Relaxed structures: Hg4ZnTe5

In Hg4ZnTe5, every Zn atom was replaced by Be, Mg or Cd. Each began in the structure of Hg4ZnTe5, and the atoms and the lattice relaxed within its symmetry.

Hg4ZnTe5 (Imm2), relaxed in LDA (VASP):
{"group": "Imm2", "cell": {"a": 4.503, "b": 22.497, "c": 6.356}, "sites": [["Hg", "4d", 0, 0.1968, 0.9988], ["Hg", "4d", 0, 0.404, 0.0019], ["Te", "2b", 0, 0.5, 0.2815], ["Te", "4d", 0, 0.0937, 0.2419], ["Te", "4d", 0, 0.3001, 0.2413], ["Zn", "2a", 0, 0, 0.0008]]}

Hg4CdTe5 (Imm2), held on the lattice of Hg4ZnTe5, relaxed in LDA (VASP):
{"group": "Imm2", "cell": {"a": 4.503, "b": 22.497, "c": 6.356}, "sites": [["Cd", "2a", 0, 0, 0.0002], ["Hg", "4d", 0, 0.1997, 0.0004], ["Hg", "4d", 0, 0.4002, 0.9996], ["Te", "2b", 0, 0.5, 0.7472], ["Te", "4d", 0, 0.0996, 0.7504], ["Te", "4d", 0, 0.2999, 0.7508]]}
